Relaxed structures: MnPtAs

In MnPtAs, the spins of the Mn atoms were started parallel, alternating in sign from one plane of Mn to the next, or absent. The atoms, the lattice and the sizes of the moments relaxed in each state.

MnPtAs (F-43m), spins ferromagnetic, relaxed in PBEsol (VASP):
{"group": "F-43m", "cell": {"a": 5.924}, "sites": [["As", "4a", 0, 0, 0], ["Mn", "4b", 0, 0, 0.5], ["Pt", "4d", 0.25, 0.25, 0.75]]}

MnPtAs (F-43m), spins ferromagnetic, relaxed in MS2 (GPAW):
{"group": "F-43m", "cell": {"a": 5.947}, "sites": [["As", "4a", 0, 0, 0], ["Mn", "4b", 0, 0, 0.5], ["Pt", "4d", 0.25, 0.25, 0.75]]}

MnPtAs (started in F-43m), spins alternating (001) planes, relaxed in PBEsol (VASP):
{"group": "I-4m2", "cell": {"a": 4.254, "c": 5.782}, "sites": [["As", "2a", 0, 0, 0], ["Mn", "2b", 0, 0, 0.5], ["Pt", "2c", 0, 0.5, 0.25]]}

MnPtAs (started in F-43m), spins alternating (111) planes, relaxed in PBEsol (VASP):
{"group": "R3m", "cell": {"a": 4.244, "c": 10.062}, "sites": [["As", "3a", 0, 0, 0.9939], ["Mn", "3a", 0, 0, 0.5053], ["Pt", "3a", 0, 0, 0.2507]]}

MnPtAs (F-43m), no spin, relaxed in PBEsol (VASP):
{"group": "F-43m", "cell": {"a": 5.789}, "sites": [["As", "4a", 0, 0, 0], ["Mn", "4b", 0, 0, 0.5], ["Pt", "4d", 0.25, 0.25, 0.75]]}

MnPtAs (F-43m), no spin, relaxed in MS2 (GPAW):
{"group": "F-43m", "cell": {"a": 5.844}, "sites": [["As", "4a", 0, 0, 0], ["Mn", "4b", 0, 0, 0.5], ["Pt", "4d", 0.25, 0.25, 0.75]]}
